Relaxed structures from a DFT study of interstitial N in MgAl2O4 (Fd-3m)

They can include metastable forms and reference structures, such as a clean host or a free molecule. Learned potentials proposed many of the starting structures, and made any amorphous part.

A periodic cell (Al24Mg12NO48, charge +1, atomic moments summing to 1.5 μB), relaxed in r2SCAN:
85
Lattice="-8.0847 -4.0424 4.0424 -4.0424 4.0424 8.0847 -4.0424 8.0847 -4.0424" pbc="T T T"
Al -4.071 6.028 -2.041
O -5.977 6.115 -1.941
O -10.002 3.94 -0.055
O -4.189 6.111 -0.127
O -6.036 7.853 -0.13
Al -2.039 1.982 -0.019
Al -6.112 6.003 -0.021
O -3.967 1.892 0.086
Al -8.108 4.054 0.077
O -6.19 4.123 0.134
O -7.995 5.927 0.135
Mg -7.015 9.109 1.001
Mg -7.058 0.988 1.071
Mg -11.128 5.062 1.063
O -3.976 0.078 1.888
O -2.189 1.853 1.857
O -6.144 5.936 1.91
Al -2.071 -0.058 1.995
O -10.232 1.911 1.964
Al -4.071 1.984 2.012
Al -6.054 4.035 2.044
O -7.971 4.168 1.964
Al -8.041 6.082 2.024
Al -10.067 8.11 2.027
Al -10.097 -0.002 2.051
O -12.277 3.897 2.136
O -4.113 3.909 2.146
O -8.141 7.981 2.125
O -8.197 -0.118 2.162
O -5.947 2.131 2.15
O -9.966 6.196 2.165
Mg -5.058 7.08 3.04
Mg -5.051 -1.024 3.058
Mg -9.118 3.059 3.061
O -4.135 2.121 3.938
O -5.933 3.926 3.944
O -12.803 5.762 3.931
O -8.107 6.18 3.947
O -9.883 8.026 3.939
O -8.197 -1.922 3.958
O -9.99 -0.133 3.989
Al -8.065 -0.003 4.041
Al -12.21 3.882 4.025
Al -8.019 8.115 4.034
O -7.977 1.923 4.149
Al -6.05 2.019 4.054
Al -4.05 4.039 4.072
O -10.329 4.242 4.118
Al -9.92 6.115 4.057
N -11.863 6.604 4.088
O -6.162 0.113 4.162
O -6.137 8.214 4.179
O -7.95 10.006 4.165
Mg -11.163 1.004 5.021
Mg -11.152 9.056 5.013
Mg -7.031 5.033 5.078
O -7.954 0.137 5.944
O -12.066 4.214 5.907
O -10.255 5.974 5.943
O -6.169 1.928 5.954
Al -8.081 2.041 6.045
O -3.931 4.151 5.977
O -7.954 8.178 5.96
O -10.035 2.124 6.147
O -8.242 3.942 6.136
Al -10.138 4.044 6.051
Al -14.154 8.097 6.106
O -14.013 6.185 6.239
O -5.948 6.173 6.191
O -12.236 7.975 6.243
Al -12.124 6.084 6.282
Mg -9.432 -0.731 6.749
Mg -5.041 3.018 7.087
Mg -9.1 7.087 7.076
O -8.228 2.13 7.948
O -10.04 3.937 7.946
Al -10.133 2.038 8.101
Al -8.113 4.036 8.067
Al -14.157 6.083 8.148
O -12.235 6.179 8.088
O -10.232 0.136 8.226
O -12.032 1.919 8.21
O -6.206 4.118 8.167
O -10.22 1.919 10.013
Al -12.126 2.015 10.13

A periodic cell (Al24Mg12NO48, atomic moments summing to 0.8 μB), relaxed in r2SCAN:
85
Lattice="-8.0847 -4.0424 4.0424 -4.0424 4.0424 8.0847 -4.0424 8.0847 -4.0424" pbc="T T T"
Al -4.041 6.121 -2.014
O -5.971 6.194 -1.964
O -10.011 3.985 -0.149
Al -8.086 4.056 -0.077
Al -6.089 6.062 -0.068
O -4.21 6.186 -0.131
O -6.012 7.98 -0.146
Al -2.034 2.061 -0.001
O -6.185 4.159 0.034
O -8.001 5.967 0.016
O -3.956 1.935 0.077
Mg -7.114 1.035 0.974
Mg -11.142 5.061 0.997
Mg -7.09 9.121 0.984
O -7.986 4.153 1.805
O -6.206 5.951 1.819
O -3.959 0.133 1.877
O -2.16 1.933 1.887
O -10.218 2.01 1.937
Al -8.11 6.054 1.874
Al -2.053 0.02 1.987
Al -10.099 0.071 2.026
Al -4.068 2.041 1.985
Al -6.08 4.043 1.962
O -8.193 -0.074 2.139
O -5.974 2.135 2.095
O -4.174 3.948 2.093
O -12.282 3.969 2.119
O -10.004 6.181 2.108
O -8.205 7.974 2.095
Mg -5.089 -0.978 2.979
Mg -9.076 3.136 3.068
Mg -5.192 7.056 3.07
O -8.194 -1.876 3.943
O -9.998 -0.065 3.942
O -4.165 2.139 3.899
O -5.953 3.908 3.888
O -8.465 5.473 3.946
O -9.939 7.916 3.937
Al -8.095 0.029 4.04
Al -6.072 2.024 4.016
Al -4.064 4.058 4.007
Al -10.251 6.019 4.015
N -7.478 6.457 4.039
Al -8.05 8.242 4.025
O -6.18 0.126 4.145
Al -12.219 4.031 4.055
O -12.101 5.963 4.135
O -7.98 1.939 4.159
O -10.374 4.092 4.16
O -6.098 8.369 4.174
O -7.978 10.078 4.15
Mg -11.154 1.05 5.026
Mg -11.113 9.084 5.013
Mg -6.921 4.919 5.182
O -3.976 4.179 5.93
O -10.271 5.944 5.922
Al -6.063 0.01 6.049
O -7.968 0.122 5.965
O -6.174 1.926 5.96
O -12.112 4.156 5.974
O -7.961 8.271 5.957
Al -8.107 2.029 6.068
Al -10.172 4.034 6.056
Al -12.185 6.063 6.056
O -12.266 7.987 6.115
O -10.024 2.132 6.17
O -8.226 3.921 6.191
O -14.083 6.213 6.16
O -5.937 6.217 6.22
Mg -9.145 -0.981 7.045
Mg -9.101 7.081 7.003
Mg -5.063 3.065 7.071
O -12.24 6.224 7.941
O -8.218 2.13 7.973
O -10.033 3.942 7.962
Al -10.143 2.039 8.068
Al -8.119 4.056 8.07
Al -14.13 6.153 8.1
O -10.256 0.13 8.168
O -12.059 1.93 8.18
O -6.2 4.182 8.163
O -10.249 1.93 9.972
Al -10.138 0.024 10.072
Al -12.141 2.056 10.103

A periodic cell (Al24Mg12NO48, atomic moments summing to 0.7 μB), relaxed in r2SCAN:
85
Lattice="-8.0847 -4.0424 4.0424 -4.0424 4.0424 8.0847 -4.0424 8.0847 -4.0424" pbc="T T T"
Al -4.053 6.059 -2.015
Al -6.06 8.088 -2.004
O -5.962 6.17 -1.907
O -9.985 3.925 -0.129
O -4.145 6.173 -0.099
O -5.946 7.975 -0.09
Al -2.029 2.047 -0.026
Al -8.064 4.043 0.011
Al -6.048 6.068 -0.005
O -3.911 1.915 0.122
O -6.139 4.173 0.093
O -7.967 5.953 0.147
Mg -11.331 4.905 0.829
Mg -7.059 1.047 1.025
Mg -7.085 9.08 1.024
N -10.676 6.46 1.82
O -3.912 0.111 1.935
O -10.233 1.931 1.889
O -2.097 1.917 1.908
O -7.851 4.103 1.912
O -6.114 5.963 1.917
Al -3.998 2.024 2.035
Al -5.989 4.039 1.998
O -8.214 -0.075 2.091
O -5.895 2.149 2.105
O -4.098 3.937 2.13
Al -7.962 6.022 2.06
O -8.254 7.918 2.11
O -12.254 3.902 2.161
O -9.772 5.512 2.274
Mg -9.141 3.116 2.982
Mg -5.06 -0.997 3.07
Mg -5.032 7.082 3.067
O -8.252 -1.877 3.834
O -10.017 -0.079 3.898
O -4.138 2.139 3.941
O -5.908 3.959 3.917
O -10.005 7.937 3.913
Al -8.109 0.06 4.007
Al -6.075 2.076 3.995
Al -3.998 4.041 4.04
O -8.159 6.188 3.976
Al -8.097 8.087 4.037
O -6.202 0.206 4.091
O -7.991 2.002 4.103
Al -12.115 4.038 4.076
O -6.196 8.212 4.126
O -7.997 10.006 4.13
O -11.974 5.947 4.187
Al -10.063 6.024 4.166
O -10.213 4.11 4.268
Mg -11.113 9.09 5.047
Mg -11.081 1.04 5.065
Mg -7.054 5.029 5.056
O -8.071 0.268 5.904
O -6.188 1.986 5.926
O -7.988 8.211 5.937
Al -6.107 0.151 6.041
Al -8.124 2.099 6.03
O -12.03 4.173 5.994
O -3.913 4.165 5.955
O -10.207 5.964 6.02
Al -6.074 8.103 6.04
Al -10.124 4.05 6.135
Al -12.135 6.069 6.085
O -5.976 6.199 6.133
Al -14.126 8.09 6.05
O -10.015 2.171 6.213
O -8.197 3.97 6.202
O -14.042 6.173 6.167
O -12.221 7.977 6.182
Mg -8.999 -1.016 7.028
Mg -5.06 3.055 7.051
Mg -9.056 7.087 7.094
O -8.168 2.154 7.976
O -9.98 3.943 8.021
O -12.239 6.181 7.982
Al -10.073 2.02 8.105
Al -8.067 4.049 8.11
Al -14.152 6.069 8.072
O -10.169 0.101 8.189
O -11.988 1.911 8.195
O -6.145 4.167 8.201
O -10.2 1.92 10.004
Al -12.133 2.049 10.072

A periodic cell (Al24Mg12NO48, charge -2, atomic moments summing to 0.8 μB), relaxed in r2SCAN:
85
Lattice="-8.0847 -4.0424 4.0424 -4.0424 4.0424 8.0847 -4.0424 8.0847 -4.0424" pbc="T T T"
Al -4.085 6.143 -2.058
Al -6.131 8.073 -1.916
O -5.976 6.179 -1.817
O -9.966 4.025 -0.153
O -4.139 6.203 -0.097
Al -1.997 1.908 0.04
Al -8.056 4.093 -0.026
Al -6.046 6.078 0.045
O -5.961 8.003 -0.043
O -3.934 1.881 0.099
O -6.143 4.17 0.114
O -7.971 5.982 0.112
Mg -7.083 1.029 0.962
Mg -11.14 5.044 1
Mg -7.064 9.145 1.098
O -2.149 1.907 1.923
O -10.251 2.046 1.894
O -7.976 4.186 1.893
O -6.175 5.958 1.913
O -4.019 0.127 1.974
Al -4.069 2.004 2.007
Al -6.059 4.058 2.014
Al -8.104 6.1 2.015
O -8.288 7.998 2.048
O -8.177 -0.069 2.109
O -5.97 2.145 2.1
O -4.133 3.905 2.073
O -10.043 6.192 2.102
O -12.273 3.989 2.181
Mg -5.118 -1.029 3.045
Mg -9.09 3.093 3.023
Mg -5.088 7.073 3.107
O -10.051 -0.195 3.777
O -4.142 2.119 3.902
O -5.937 3.928 3.887
O -8.261 6.192 3.888
O -10.029 8.024 3.888
N -6.266 8.442 3.87
O -8.17 -1.871 3.962
Al -8.1 -0.008 3.971
Al -6.067 2.041 4.015
Al -3.97 4.015 3.977
Al -10.11 6.102 4.022
Al -8.106 8.181 3.966
O -6.201 0.143 4.124
O -8.001 1.924 4.102
Al -12.122 4.064 4.074
O -10.218 4.188 4.139
O -8.083 10.199 4.125
O -11.998 5.979 4.153
Mg -11.087 0.98 4.99
Mg -7.024 5.129 5.038
O -5.892 6.716 5.04
Mg -11.076 9.189 5.02
O -3.783 4.074 5.825
O -8.008 0.14 5.896
O -6.198 1.955 5.917
O -10.199 5.994 5.944
O -8.021 8.298 5.899
Al -6.103 0.033 6.02
Al -8.095 2.056 6.009
Al -10.099 4.065 6.041
O -11.994 4.177 5.964
O -9.985 2.144 6.095
O -8.217 3.952 6.134
Al -12.105 6.106 6.064
O -13.968 6.297 6.091
O -12.176 8.055 6.149
O -5.79 5.2 6.54
Mg -9.048 -1.03 7.029
Mg -5.163 3.292 6.979
Mg -9.051 7.112 7.052
O -8.215 2.135 7.926
O -9.998 3.941 7.941
Al -10.092 2.015 8.025
Al -14.188 6.21 8.012
O -12.202 6.268 7.956
O -10.121 0.118 8.099
O -11.91 1.844 8.053
Al -8.096 4.025 8.093
O -6.273 3.963 8.434
O -10.22 1.936 9.929
Al -14.156 4.218 9.926
Al -10.045 0.066 10.02
Al -12.293 1.977 9.969

A periodic cell (Al24Mg12NO48, charge -3), relaxed in r2SCAN:
85
Lattice="-8.0847 -4.0424 4.0424 -4.0424 4.0424 8.0847 -4.0424 8.0847 -4.0424" pbc="T T T"
Al -5.96 8.107 -1.953
O -5.942 6.244 -1.928
Al -3.909 5.986 -1.726
Mg -4.982 3.302 -0.857
O -4.624 5.106 -0.224
O -10.049 3.977 -0.119
Al -2.01 2.062 0.012
Al -6.12 5.985 -0.004
O -5.829 7.891 -0.047
Al -8.199 4.024 0.085
O -8.003 5.963 0.117
O -3.904 1.962 0.171
O -6.465 3.882 0.27
Mg -7.091 1.123 0.99
Mg -11.084 5.122 1.046
Mg -6.979 9.099 0.96
O -10.088 1.85 1.771
O -6.19 5.926 1.9
O -3.888 0.154 1.984
O -2.106 1.956 1.977
O -8.108 4.198 2.001
Al -8.108 6.098 2.039
O -8.18 8.062 2.047
O -8.158 -0.099 2.111
Al -4.021 2.072 2.068
O -12.2 4.047 2.147
Al -6.15 4.03 2.051
O -9.985 6.307 2.107
O -5.945 2.12 2.206
O -4.152 3.957 2.19
Mg -5.004 7.092 2.924
Mg -5.055 -0.972 3.045
Mg -9.288 3.039 3.16
O -11.123 2.59 3.794
O -8.176 -1.875 3.937
O -9.963 -0.106 3.925
O -8.066 6.389 3.861
O -9.947 8.103 3.915
Al -8.091 0.052 4.042
O -4.14 2.167 3.979
O -5.984 3.964 3.962
Al -4.058 4.088 4.049
Al -11.728 4.211 4.039
Al -8.001 8.199 3.973
O -6.099 8.215 4.019
Al -6.074 2.059 4.073
O -7.928 10.04 4.089
O -6.179 0.153 4.152
O -7.972 1.94 4.179
O -11.962 6.108 4.202
Al -9.979 6.257 4.154
N -9.83 4.509 4.315
Mg -11.154 1.1 4.991
Mg -7.251 5.079 4.997
Mg -11.082 9.123 5.104
O -7.856 8.151 5.813
O -7.962 0.161 5.971
O -6.169 1.961 5.97
O -3.937 4.198 5.951
O -11.924 4.259 5.986
Al -6.038 0.066 6.055
Al -8.089 2.072 6.101
Al -10 4.2 6.1
O -14.03 6.242 6.121
Al -12.075 6.159 6.095
O -10.2 6.233 6.122
O -5.943 6.165 6.149
O -12.278 8.066 6.204
O -9.96 2.16 6.253
O -8.083 3.956 6.329
Mg -9.072 -0.939 7.104
Mg -5.047 3.082 7.105
O -12.324 6.179 7.949
O -9.958 4.001 8.036
Al -14.163 6.069 8.038
Al -10.096 2.08 8.098
O -8.177 2.156 8.055
O -10.221 0.162 8.211
O -12.016 1.958 8.191
Al -8.038 4.082 8.169
O -6.132 4.211 8.254
O -10.226 1.958 10.007
Al -14.098 4.035 10.008
Al -10.108 0.042 10.103
Al -12.133 2.051 10.104

A periodic cell (Al24Mg12NO48, charge -3), relaxed in r2SCAN:
85
Lattice="-8.0847 -4.0424 4.0424 -4.0424 4.0424 8.0847 -4.0424 8.0847 -4.0424" pbc="T T T"
Al -4.067 6.134 -2.052
Al -6.141 8.046 -1.886
O -5.954 6.15 -1.765
O -9.967 4.056 -0.173
O -4.119 6.202 -0.082
Al -8.043 4.102 -0.037
O -5.953 7.998 -0.016
O -3.943 1.863 0.126
Al -2.011 1.947 0.061
O -6.124 4.163 0.131
O -7.964 5.98 0.124
Al -6.027 6.072 0.074
Mg -7.082 1.048 0.948
Mg -11.161 5.039 0.994
Mg -7.022 9.125 1.195
O -2.144 1.876 1.933
O -10.256 2.052 1.857
O -7.975 4.178 1.891
O -6.172 5.948 1.928
O -4.041 0.122 2.016
Al -4.073 1.983 2.035
Al -6.056 4.049 2.03
Al -8.104 6.09 2.023
O -8.326 7.978 2.018
O -8.197 -0.004 2.096
O -5.972 2.138 2.116
O -4.129 3.876 2.075
O -10.054 6.175 2.104
O -12.274 3.989 2.203
Mg -9.1 3.075 3.009
Mg -5.139 -1.042 3.065
Mg -5.134 7.09 3.182
O -10.052 -0.209 3.822
N -6.306 8.549 3.75
O -8.165 -1.861 3.939
Al -8.135 0.007 3.945
O -4.128 2.106 3.932
O -5.933 3.914 3.897
O -8.245 6.192 3.89
O -10.025 8.027 3.881
Al -8.097 8.219 3.928
Al -6.064 2.033 4.028
Al -3.959 4.01 3.971
Al -10.092 6.104 4.025
O -6.225 0.141 4.121
O -8.005 1.935 4.111
Al -12.113 4.065 4.09
O -10.209 4.189 4.137
O -11.976 5.984 4.148
O -8.14 10.258 4.149
Mg -11.085 0.971 5.004
O -5.768 6.62 5.044
Mg -11.042 9.239 5.005
Mg -6.983 5.143 5.079
O -3.795 4.095 5.82
O -8.018 0.132 5.894
O -6.21 1.945 5.921
O -10.181 6.006 5.943
O -7.995 8.282 5.869
Al -6.125 0.02 6.011
Al -8.105 2.058 6.005
Al -10.097 4.07 6.039
O -11.988 4.19 5.971
O -13.932 6.384 6.021
O -9.982 2.155 6.076
O -8.222 3.955 6.136
Al -12.094 6.13 6.056
O -12.144 8.1 6.143
O -5.836 5.11 6.658
Mg -9.048 -1.041 7.035
Mg -5.199 3.294 7.001
Mg -9.021 7.12 7.052
O -8.238 2.118 7.913
O -9.999 3.949 7.937
O -12.186 6.297 7.932
O -11.884 1.818 7.984
Al -10.102 2.021 8.007
Al -14.234 6.255 7.951
O -10.114 0.122 8.081
Al -8.099 4.01 8.101
O -6.33 3.835 8.499
Al -14.119 4.198 9.7
O -10.216 1.952 9.907
Al -10.031 0.111 9.99
Al -12.384 1.928 9.969

A periodic cell (Al24Mg12NO48, charge +1, atomic moments summing to 1.5 μB), relaxed in r2SCAN:
85
Lattice="-8.0847 -4.0424 4.0424 -4.0424 4.0424 8.0847 -4.0424 8.0847 -4.0424" pbc="T T T"
Al -3.844 6.02 -2.061
O -6.572 6.317 -1.75
O -4.223 6.137 -0.191
O -9.956 3.901 -0.085
O -5.957 7.984 -0.11
Al -2.019 2.035 -0.021
Al -8.056 4.032 0.024
O -3.934 1.94 0.082
O -6.153 4.188 0.123
O -7.987 5.951 0.201
Al -6.088 6.08 0.178
Mg -7.037 0.998 1.038
Mg -11.106 5.006 1.018
Mg -7.075 9.106 1.042
O -3.979 0.192 1.914
O -10.108 1.893 1.921
O -2.154 1.966 1.889
O -7.938 4.131 1.936
Al -2.073 0.158 2.038
Al -4.074 2.066 2.003
O -6.149 5.949 1.993
Al -10.053 8.055 2.007
O -12.316 3.856 2.092
Al -6.05 4.034 2.065
O -4.141 3.954 2.145
Al -8.09 6.027 2.067
O -9.985 6.126 2.135
O -8.151 7.938 2.141
O -8.134 -0.141 2.157
O -5.952 2.148 2.151
Mg -5.013 -1.026 3.04
Mg -9.024 3.015 3.064
Mg -4.982 7.054 3.066
O -9.958 -0.106 3.938
O -4.119 2.136 3.933
O -8.166 6.128 3.949
O -9.929 7.894 3.894
O -8.178 -1.927 3.974
O -5.923 3.918 3.965
Al -12.13 4.029 4.024
Al -10.073 6.008 4.031
Al -8.011 8.041 4.036
Al -8.048 -0.019 4.069
Al -6.026 2.013 4.072
Al -4.015 4.03 4.071
O -10.233 4.109 4.119
O -12.005 5.962 4.131
O -7.844 9.963 4.117
O -6.141 0.093 4.172
O -7.936 1.886 4.179
O -6.096 8.165 4.164
Mg -11.447 8.719 4.669
Mg -11.123 1.01 5.023
Mg -7.033 5.041 5.079
N -9.815 9.705 5.59
O -12.01 4.12 5.919
O -10.203 5.928 5.931
O -7.865 8.149 5.946
O -7.934 0.109 6.021
O -6.137 1.894 5.981
O -3.897 4.12 5.987
Al -8.066 2.032 6.058
Al -10.097 4.02 6.053
Al -12.101 6.029 6.07
Al -14.13 8.061 6.099
O -9.996 2.118 6.158
O -8.19 3.931 6.163
O -13.99 6.147 6.172
O -5.898 6.147 6.185
O -12.218 7.941 6.207
Mg -9.121 -1.034 7.039
Mg -9.104 7.105 7.038
Mg -5.032 3.004 7.135
O -8.208 2.166 7.96
O -10.003 3.93 7.961
O -12.176 6.151 7.975
Al -10.103 2.027 8.089
Al -8.097 4.069 8.079
Al -14.057 6.027 8.068
O -10.146 0.106 8.22
O -11.981 1.881 8.227
O -6.184 4.153 8.229
O -10.178 1.89 10.018
Al -12.076 1.992 10.143
Al -14.06 4.003 10.105

A periodic cell (Al24Mg12NO48, atomic moments summing to 0.8 μB), relaxed in r2SCAN:
85
Lattice="-8.0847 -4.0424 4.0424 -4.0424 4.0424 8.0847 -4.0424 8.0847 -4.0424" pbc="T T T"
Al -3.885 6.058 -2.07
O -6.636 6.152 -1.665
O -4.212 6.148 -0.18
O -9.955 3.894 -0.098
O -5.953 7.982 -0.118
Al -2.019 2.046 -0.009
Al -8.063 4.026 0.019
O -3.939 1.944 0.093
O -6.161 4.154 0.135
Al -6.096 6.066 0.122
O -8.021 5.929 0.229
Mg -7.041 0.994 1.034
Mg -11.082 5.031 0.996
Mg -7.073 9.089 1.039
O -3.953 0.174 1.898
O -10.128 1.892 1.916
O -2.137 1.952 1.906
O -7.942 4.114 1.946
Al -2.035 0.098 2.021
Al -4.052 2.048 2.013
O -6.153 5.938 1.968
Al -10.071 8.045 2.022
O -12.246 3.945 2.124
O -4.144 3.942 2.147
Al -6.054 4.021 2.057
Al -8.089 6.021 2.074
O -9.986 6.124 2.146
O -8.163 7.935 2.146
O -8.146 -0.139 2.151
O -5.944 2.128 2.154
Mg -4.978 -1.047 3.025
Mg -9.045 3.009 3.064
Mg -4.997 7.044 3.054
O -9.966 -0.104 3.933
O -4.127 2.122 3.939
O -9.963 7.889 3.911
O -8.178 -1.922 3.957
O -5.929 3.911 3.963
Al -12.128 4.034 4.027
Al -10.084 6.02 4.039
O -8.167 6.13 3.954
Al -8.037 8.059 4.044
Al -8.046 -0.022 4.057
Al -6.029 1.997 4.07
Al -4.025 4.018 4.078
O -10.219 4.111 4.142
O -12 5.938 4.146
O -7.801 9.956 4.067
O -6.131 0.08 4.162
O -7.938 1.884 4.171
O -6.098 8.149 4.165
Mg -11.253 8.943 4.872
Mg -11.135 1.005 5.022
Mg -7.037 5.036 5.082
N -9.703 10.07 5.434
O -12.007 4.117 5.932
O -10.198 5.923 5.945
O -7.896 8.162 5.943
O -7.948 0.093 5.976
O -6.15 1.883 5.977
O -3.918 4.109 5.998
Al -8.074 2.009 6.062
Al -10.099 4.015 6.057
Al -12.098 6.037 6.057
Al -14.132 8.048 6.083
O -10.005 2.109 6.155
O -8.192 3.921 6.164
O -13.982 6.137 6.156
O -5.912 6.158 6.184
O -12.223 7.928 6.182
Mg -9.099 7.099 7.044
Mg -9.088 -1.026 7.074
Mg -5.063 2.97 7.18
O -8.228 2.144 7.947
O -10.003 3.921 7.965
O -12.181 6.145 7.973
Al -10.105 2.008 8.087
Al -8.095 4.062 8.075
Al -14.06 6.015 8.056
O -10.19 0.091 8.211
O -11.993 1.878 8.225
O -6.188 4.206 8.193
O -10.185 1.883 10.013
Al -12.09 1.984 10.138
Al -14.085 4.011 10.1

A periodic cell (Al52Mg26NO104, charge -3), relaxed in r2SCAN:
183
Lattice="12.1271 4.0424 0 4.0424 0 12.1271 0 -12.1271 4.0424" pbc="T T T"
Mg 9.07 1.006 1.023
O 1.928 -2.238 1.9
O 9.936 -2.106 1.922
O 4.131 0.124 1.911
Al 8.044 -2.002 2.044
Al 6.038 0.021 2.039
O 12.133 0.116 2.036
Al 12.095 1.972 2.03
Al 1.953 -4.186 2.105
O 10.193 2.14 2.133
O 3.908 -4.172 2.156
O 6.14 -1.892 2.155
O 7.946 -0.091 2.16
O 2.189 -6.105 2.34
Mg 3.032 -1.029 3.027
Mg 7.07 -5.043 3.06
Mg 11.058 -1.054 3.097
O 6.183 -8.185 3.938
O 12.008 -5.915 3.931
O 7.956 -1.893 3.95
O 12.007 2.142 3.932
Al 6.054 -10.087 4.048
Al 8.099 -8.088 4.03
Al 10.111 -6.045 4.033
O 3.984 -5.942 4.005
O 2.13 -4.177 3.987
O 10.201 -4.118 3.955
Al 12.131 -4.015 4.039
O 6.147 -0.087 3.958
O 10.017 -7.983 4.133
O 8.202 -6.188 4.141
Al 2.064 -6.104 4.138
Al 4.047 -4.043 4.066
Al 6.045 -1.999 4.08
Al 8.054 0.016 4.091
O 1.887 0.086 4.134
Al 10.089 2.029 4.051
O 4.14 -10.168 4.182
O 1.924 -8.005 4.225
O 5.951 -3.913 4.158
O 4.134 -2.14 4.162
O 12.256 -2.123 4.191
O 9.972 0.125 4.168
O 8.197 1.934 4.156
Mg 1.021 -11.119 4.993
Mg 5.061 -7.101 5.088
Mg 9.074 -2.997 5.091
Mg 13.116 1.01 5.054
Mg 5.099 1.003 5.21
O 8.197 -7.989 5.936
O 10.005 -6.195 5.931
O 9.996 1.938 5.95
O 5.947 -10.193 5.973
Al 10.111 -8.093 6.042
O 1.917 -6.181 6.01
Al 8.074 -6.081 6.04
O 4.147 -3.927 5.962
O 12.241 -3.927 5.965
O 5.947 -2.132 5.962
O 8.183 0.126 5.978
Al 4.037 -10.114 6.088
O 12.033 -8.218 6.144
Al 2.008 -8.11 6.094
O 7.984 -4.2 6.119
Al 6.065 -4.025 6.076
Al 4.034 -2.019 6.104
Al 12.125 -2.005 6.074
O 10.254 -1.891 6.14
O 3.832 -0.131 6.11
Al 10.072 0.01 6.08
Al 14.121 4.02 6.062
O 2.119 -10.024 6.188
O 3.92 -8.21 6.197
O 6.17 -5.948 6.152
O 2.09 -1.932 6.182
O 12.01 -0.088 6.18
Mg 11.152 -5.096 7.031
Mg 7.067 -9.078 7.098
Mg 3.022 -5.005 7.1
Mg 6.984 -1.052 7.291
O 7.99 -5.977 7.918
N 5.871 0.414 7.893
O 3.943 -10.015 8.007
O 2.117 -8.22 7.986
O 10.221 -8.179 7.954
O 6.191 -4.157 7.953
Al 8.153 -4.08 8.026
O 8.338 -2.254 8.014
O 3.899 -1.931 7.99
O 12.014 -1.888 7.969
O 10.212 -0.09 7.971
Al 4.068 0.077 8.035
Al 2.034 -10.133 8.095
Al 4.044 -8.083 8.088
Al 12.124 -8.086 8.07
O 5.946 -7.907 8.147
Al 6.048 -6.018 8.066
Al 10.117 -2.039 8.077
Al 12.107 0.024 8.088
Al 14.159 2.037 8.099
O 4.119 -6.162 8.171
O 12.243 -6.192 8.187
O 10.107 -3.982 8.158
O 13.999 0.127 8.205
O 12.224 1.935 8.207
Mg 9.078 1.079 9.042
Mg 9.123 -7.017 9.078
Mg 13.096 -3.042 9.062
Mg 5.168 -2.997 9.234
O 6.396 -1.528 9.271
Al 6.141 0.153 9.764
O 8.305 -4.064 9.895
O 12.225 -7.977 9.987
O 4.129 -7.94 9.956
O 14.021 -6.176 9.99
O 5.921 -6.118 9.959
O 9.975 -2.157 9.968
O 12.202 0.13 10.005
O 4.131 0.185 9.964
O 14.026 1.924 10.017
Al 8.063 -10.063 10.121
O 6.196 -9.791 10.098
Al 6.089 -7.97 10.065
Al 3.982 -6.052 10.082
Al 12.13 -6.064 10.115
Al 10.129 -4.044 10.068
Al 7.873 -2.189 10.092
Al 14.117 0.006 10.111
Al 12.121 2.035 10.109
O 8.008 -8.096 10.194
O 10.259 -5.961 10.223
O 3.865 -4.172 10.218
O 12.028 -4.153 10.229
O 14.162 -1.901 10.174
O 8.002 0.07 10.239
O 10.22 2.161 10.213
O 6.308 -3.086 10.92
Mg 11.105 -9.075 11.126
Mg 2.956 -8.992 11.082
Mg 6.977 -4.914 11.134
Mg 11.034 -1.002 11.09
Mg 15.226 3.031 11.095
Al 5.98 -9.939 12.043
O 8.005 -9.862 11.984
O 14.236 -8.184 12.006
O 6.17 -8.069 11.984
O 3.74 -6.065 11.961
O 12.014 -5.941 12.036
O 10.204 -4.141 12.021
O 8.047 -1.812 12.033
O 6.141 -0.151 11.958
O 14.21 -0.115 12.027
O 12.014 2.142 12.022
Al 8.09 -8.007 12.101
Al 10.095 -6.038 12.132
Al 12.085 -4.032 12.148
Al 14.052 -2.02 12.102
Al 8.082 0.046 12.064
O 10.017 -7.93 12.242
Al 4.02 -4.145 12.156
O 13.946 -3.913 12.248
O 12.163 -2.105 12.249
Al 6.082 -1.949 12.205
O 4.004 -10.031 12.256
O 8.202 -6.118 12.25
O 4.163 -2.206 12.267
O 10.008 0.159 12.257
O 5.693 -4.703 12.565
Mg 13.164 -7.048 13.143
Mg 5.089 -6.861 13.097
Mg 9.069 -3.023 13.147
O 5.911 -10.077 14.018
O 8.226 -7.956 14.043
Al 4.033 -10.033 14.112
Al 10.115 -8.065 14.144
O 10.006 -6.154 14.058
O 12.197 -3.907 14.062
Al 8.093 -6.068 14.184
Al 14.136 -4 14.156
O 12.028 -8.176 14.259
O 3.918 -8.09 14.27
O 14.232 -5.898 14.282
Mg 7.073 -9.057 15.145
